Na2Bi2O3Se (Imm2)

This crystal was derived from Na2Bi2S3Se (Imm2; itself made from NaBiS2 by substitution) by replacing S by O.

We optimised the atoms and lattice with plane-wave PBE in VASP, keeping the symmetry. We then ran the hybrid HSE06@PBE (GPAW) on the result. For comparison we relaxed it with the machine-learned potential MACE-MPA-0.

Computing times, on virtual CPUs of a shared server
Method | k-points | One run
PBE (VASP) | 6×6×6 | not given
HSE06@PBE (GPAW) | 3×3×3 | 5.5 min on 4 CPUs
MACE-MPA-0 | n/a | under 1 s on 1 CPU
One run is the wall time to compute the 8-atom cell from scratch, at fixed geometry with those k-points, plus any analysis of its bands, orbitals and charges, which differs between methods.

An atom moved by 1.0 Å as the cell relaxed, so its bonds may not be those that it was built with. The cell's proportions changed by 56% as it relaxed. A machine-learned potential finds that this structure, once disturbed, distorts and gains at least 35 meV per atom. The HSE06@PBE k-mesh misses a band edge, which was reached by a step of 0.54 eV along the PBE bands. Spin-orbit coupling is left out of the properties listed below, though the crystal holds Bi. In PBE, the conduction edge lies off the points of symmetry and was only roughly located, which at times puts the electron mass 10% or more off.

data_Na2Bi2O3Se
_symmetry_space_group_name_H-M 'Imm2'
_symmetry_Int_Tables_number 44
_cell_length_a 4.74
_cell_length_b 4.761
_cell_length_c 15.268
_cell_angle_alpha 90
_cell_angle_beta 90
_cell_angle_gamma 90
loop_
_atom_site_label
_atom_site_fract_x
_atom_site_fract_y
_atom_site_fract_z
Na1 0 0 0.9423
Na2 0 0.5 0.2557
O1 0.5 0 0.4219
O2 0 0 0.7873
O3 0 0 0.3046
Se1 0.5 0 0.0593
Bi1 0.5 0 0.2752
Bi2 0 0 0.4536

At 0 K, MACE-MPA-0 finds it unstable, with imaginary vibration at the zone centre (down to 224i cm⁻¹).

Method | Band gap (eV) | Formation energy (eV/atom) | Volume per atom (Å³) | Harmonic-mean electron mass (m_e)
PBE | 1.62 | −1.115 | 21.54 | 0.613
HSE06@PBE | 2.29 | n/a | n/a | n/a
MACE-MPA-0 | n/a | −1.235 | 21.52 | n/a

In PBE the gap is indirect; the valence edge is mainly O p and Se p; the conduction edge is mainly Bi p.